Relaxed structures: K3AlF6

The crystal structure of K3AlF6 was changed from Fm-3m to R-3 or Immm. The composition was held, and the atoms and the lattice relaxed within each structure's symmetry.

K3AlF6 (Fm-3m), started as Fm-3m, unstable to distortion according to a learned potential, relaxed in LDA (Quantum ESPRESSO):
{"group": "Fm-3m", "cell": {"a": 8.354}, "sites": [["Al", "4a", 0, 0, 0], ["F", "24e", 0, 0, 0.2146], ["K", "4b", 0, 0, 0.5], ["K", "8c", 0.25, 0.25, 0.25]]}

K3AlF6 (Fm-3m), started as Fm-3m, unstable to distortion according to a learned potential, relaxed in SOGGA (VASP):
{"group": "Fm-3m", "cell": {"a": 8.559}, "sites": [["Al", "4a", 0, 0, 0], ["F", "24e", 0, 0, 0.2122], ["K", "4b", 0, 0, 0.5], ["K", "8c", 0.25, 0.25, 0.25]]}

K3AlF6 (Fm-3m), started as Fm-3m, unstable to distortion according to a learned potential, relaxed in PBEsol+D3(BJ) (SIESTA):
{"group": "Fm-3m", "cell": {"a": 8.443}, "sites": [["Al", "4a", 0, 0, 0], ["F", "24e", 0, 0, 0.2153], ["K", "4b", 0, 0, 0.5], ["K", "8c", 0.25, 0.25, 0.25]]}

K3AlF6 (R-3), relaxed in PBEsol (VASP):
{"group": "R-3", "cell": {"a": 6.122, "c": 14.336}, "sites": [["Al", "3b", 0, 0, 0.5], ["F", "18f", 0.0613, 0.793, 0.5735], ["K", "3a", 0, 0, 0], ["K", "6c", 0, 0, 0.2581]]}

K3AlF6 (R-3), relaxed in r2SCAN (VASP):
{"group": "R-3", "cell": {"a": 6.114, "c": 14.279}, "sites": [["Al", "3b", 0, 0, 0.5], ["F", "18f", 0.0647, 0.6013, 0.24], ["K", "3a", 0, 0, 0], ["K", "6c", 0, 0, 0.256]]}

K3AlF6 (R-3), relaxed in LDA (Quantum ESPRESSO):
{"group": "R-3", "cell": {"a": 5.995, "c": 13.864}, "sites": [["Al", "3b", 0, 0, 0.5], ["F", "18f", 0.0587, 0.7887, 0.575], ["K", "3a", 0, 0, 0], ["K", "6c", 0, 0, 0.2572]]}

K3AlF6 (R-3), relaxed in SOGGA (VASP):
{"group": "R-3", "cell": {"a": 6.123, "c": 14.331}, "sites": [["Al", "3b", 0, 0, 0.5], ["F", "18f", 0.0619, 0.7936, 0.5735], ["K", "3a", 0, 0, 0], ["K", "6c", 0, 0, 0.2581]]}

K3AlF6 (R-3), relaxed in PBEsol+D3(BJ) (SIESTA):
{"group": "R-3", "cell": {"a": 6.074, "c": 13.973}, "sites": [["Al", "3b", 0, 0, 0.5], ["F", "18f", 0.0585, 0.7882, 0.5753], ["K", "3a", 0, 0, 0], ["K", "6c", 0, 0, 0.2564]]}
